Relaxed structures: ZnAl2P2I2

Hydrostatic pressure was applied to ZnAl2P2I2. The atoms and the lattice relaxed at each pressure.

ZnAl2P2I2 (R3m), at 1 GPa, relaxed in rVV10:
{"group": "R3m", "cell": {"a": 3.941, "c": 83.121}, "sites": [["Al", "3a", 0, 0, 0.1147], ["Al", "3a", 0, 0, 0.2161], ["Al", "3a", 0, 0, 0.3872], ["Al", "3a", 0, 0, 0.9501], ["I", "3a", 0, 0, 0.0797], ["I", "3a", 0, 0, 0.1602], ["I", "3a", 0, 0, 0.6398], ["I", "3a", 0, 0, 0.9075], ["P", "3a", 0, 0, 0.0104], ["P", "3a", 0, 0, 0.4545], ["P", "3a", 0, 0, 0.5391], ["P", "3a", 0, 0, 0.7112], ["Zn", "3a", 0, 0, 0.5117], ["Zn", "3a", 0, 0, 0.6819]]}

ZnAl2P2I2 (R3m), at 2 GPa, relaxed in rVV10:
{"group": "R3m", "cell": {"a": 3.911, "c": 82.013}, "sites": [["Al", "3a", 0, 0, 0.1149], ["Al", "3a", 0, 0, 0.2164], ["Al", "3a", 0, 0, 0.3872], ["Al", "3a", 0, 0, 0.9497], ["I", "3a", 0, 0, 0.08], ["I", "3a", 0, 0, 0.16], ["I", "3a", 0, 0, 0.6396], ["I", "3a", 0, 0, 0.9082], ["P", "3a", 0, 0, 0.009], ["P", "3a", 0, 0, 0.4551], ["P", "3a", 0, 0, 0.5394], ["P", "3a", 0, 0, 0.711], ["Zn", "3a", 0, 0, 0.5116], ["Zn", "3a", 0, 0, 0.6817]]}

ZnAl2P2I2 (R3m), at 3 GPa, relaxed in rVV10:
{"group": "R3m", "cell": {"a": 3.878, "c": 81.275}, "sites": [["Al", "3a", 0, 0, 0.0506], ["Al", "3a", 0, 0, 0.6126], ["Al", "3a", 0, 0, 0.7833], ["Al", "3a", 0, 0, 0.8849], ["I", "3a", 0, 0, 0.0912], ["I", "3a", 0, 0, 0.3607], ["I", "3a", 0, 0, 0.8402], ["I", "3a", 0, 0, 0.9196], ["P", "3a", 0, 0, 0.289], ["P", "3a", 0, 0, 0.4604], ["P", "3a", 0, 0, 0.5443], ["P", "3a", 0, 0, 0.9927], ["Zn", "3a", 0, 0, 0.3183], ["Zn", "3a", 0, 0, 0.4884]]}

ZnAl2P2I2 (R3m), at 4 GPa, relaxed in rVV10:
{"group": "R3m", "cell": {"a": 3.852, "c": 80.599}, "sites": [["Al", "3a", 0, 0, 0.1152], ["Al", "3a", 0, 0, 0.2169], ["Al", "3a", 0, 0, 0.3874], ["Al", "3a", 0, 0, 0.9492], ["I", "3a", 0, 0, 0.0806], ["I", "3a", 0, 0, 0.1597], ["I", "3a", 0, 0, 0.6391], ["I", "3a", 0, 0, 0.9093], ["P", "3a", 0, 0, 0.0064], ["P", "3a", 0, 0, 0.4561], ["P", "3a", 0, 0, 0.5397], ["P", "3a", 0, 0, 0.7109], ["Zn", "3a", 0, 0, 0.5116], ["Zn", "3a", 0, 0, 0.6816]]}
